Relaxed structures: HfTiC

Films of HfTiC with (11-20) faces were cut to different thicknesses. Each has the bulk's composition, and bare surfaces. The in-plane lattice was held at the bulk's, and all atoms relaxed.

The (11-20) surface of HfTiC (R3m), 4.8 Å film, relaxed in PBEsol (VASP):
9
Lattice="5.2921 0.0027 0 -1.8956 5.1439 0 0 0 16.1703" pbc="T T F"
Hf 2.419 3.878 6.514
Ti 1.039 1.282 6.616
C 0.662 5.117 6.573
Hf 3.552 1.25 8.085
C 1.666 2.586 8.085
Ti -0.069 3.913 8.085
Ti 1.039 1.282 9.554
C 0.662 5.117 9.597
Hf 2.419 3.878 9.657

The (11-20) surface of HfTiC (R3m), 6.3 Å film, relaxed in PBEsol (VASP):
12
Lattice="5.2921 0.0027 0 -1.8956 5.1439 0 0 0 17.7555" pbc="T T F"
Hf 2.425 3.937 6.502
C 0.599 5.059 6.568
Ti 1.011 1.255 6.651
C 1.685 2.592 8.049
Hf 3.523 1.256 8.087
Ti -0.001 3.913 8.139
Ti 0.947 1.341 9.617
C 2.633 0.02 9.707
Hf 2.575 3.828 9.669
Ti 0.063 3.827 11.105
C 1.546 2.487 11.187
Hf 3.373 1.365 11.253

The (11-20) surface of HfTiC (R3m), 7.9 Å film, relaxed in PBEsol (VASP):
15
Lattice="5.2921 0.0027 0 -1.8956 5.1439 0 0 0 19.3406" pbc="T T F"
Hf 2.405 3.915 6.485
C 0.596 5.075 6.571
Ti 0.98 1.244 6.672
Hf 3.525 1.258 8.064
C 1.683 2.584 8.06
Ti -0.011 3.89 8.124
Ti 1 1.375 9.67
Hf 2.557 3.863 9.67
C 0.716 5.145 9.67
Ti -0.011 3.89 11.217
Hf 3.525 1.258 11.277
C 1.683 2.584 11.28
Ti 0.98 1.244 12.669
C 0.596 5.075 12.77
Hf 2.405 3.915 12.856
